Computed properties of WMo2Cr (P4/mmm)

The starting structure is a calculated one from the Alexandria database (agm003177005).

Method
We optimised the atoms and lattice with plane-wave r2SCAN in VASP, keeping the symmetry. For comparison we relaxed it with PBEsol (VASP).

Computing times, on virtual CPUs of a shared Intel Xeon server
Method | k-points | One run
r2SCAN (VASP) | 13×13×6 | not given
PBEsol (VASP) | 13×13×6 | not given
v2-sregTM (VASP) | 13×13×6 | not given
SCAN (VASP) | 13×13×6 | not given
HSE06 (VASP) | 10×10×6 | not given
RPA@r2SCAN (VASP) | n/a | not given
PBEsol+DMFT (w2dynamics) | 20×20×10 | 15 min on 8 CPUs
One run is the wall time to compute the 4-atom cell from scratch, at fixed geometry with those k-points, plus any analysis of its bands, orbitals and charges, which differs between methods. HSE06 (VASP) takes its exact exchange from every second k-point along each axis. The RPA's time for a cell covers about twenty starts of its program, on the primitive cell and several k-meshes, which count as one run. DMFT's k-points and times are for primitive cells, which can have fewer atoms, and one run covers its bands and all the iterations of its loop.

The properties listed below are for a state with no moment on Cr. The thermal expansion is from quasi-harmonic theory to first order, for the perfect crystal. Against 74 measured crystals, r2SCAN's mean coefficient was typically 10% off, and one time in ten 30% or more. PBEsol's was no worse, at 9% and 21%. The phonons were computed in supercells, with k-meshes of their own and a smearing of 0.3 eV. The learned potential's expansion is only a rough guide: typically 10% off PBEsol's, and at times a third or more. A metal's electrons add a small part, which the learned potential leaves out. Against 8 measured crystals, r2SCAN and PBEsol were typically about a fifth too low across the c axis, and a tenth off along it. The c axis is each cell's own axis of highest symmetry.

Structure
The crystal is tetragonal (P4/mmm). Its primitive cell in JSON:
{"lattice_angstrom": [[3.0922, 0.0, 0.0], [0.0, 3.0922, 0.0], [0.0, 0.0, 6.1731]], "species": ["Cr", "Mo", "Mo", "W"], "fractional": [[0.0, 0.0, 0.5], [0.5, 0.5, 0.26], [0.5, 0.5, 0.74], [0.0, 0.0, 0.0]]}

Properties
Property | r2SCAN | PBEsol
Formation energy (eV/atom) | 0.134 | 0.061
Volume per atom (Å³) | 14.76 | 14.49
Mean linear thermal expansion coefficient at 300 K (10⁻⁶/K) | 5.17 | 5.26
Thermal expansion coefficient across the c axis at 300 K (10⁻⁶/K) | 5.44 | 5.59

It has no band gap in r2SCAN, and the states at the Fermi level are mainly Cr d and Mo d. It has none in HSE06 either. Dynamical mean-field theory (PBEsol+DMFT in w2dynamics; U = 4.5 eV and J = 0.7 eV on Cr d; U = 3.2 eV and J = 0.53 eV on Mo d) describes the paramagnet at 600 K. Such results depend on U and J. The paramagnet is a Fermi liquid. It has a mass enhancement of 1.2 and no large unscreened d moment.

Stability
At 0 K, r2SCAN finds no imaginary vibration at the zone centre. In r2SCAN it is unstable against its elements. The RPA's numerical error is about 5 meV per atom in a crystal with a clear gap and 15 in one without, or at times three times that, so it doesn't resolve smaller differences. Its formation energies count from magnetic elements whose own energies can be 0.1 to 0.2 eV per atom off. In RPA@r2SCAN (VASP), at the r2SCAN geometry, this crystal's formation energy from the elements is 0.066 eV/atom.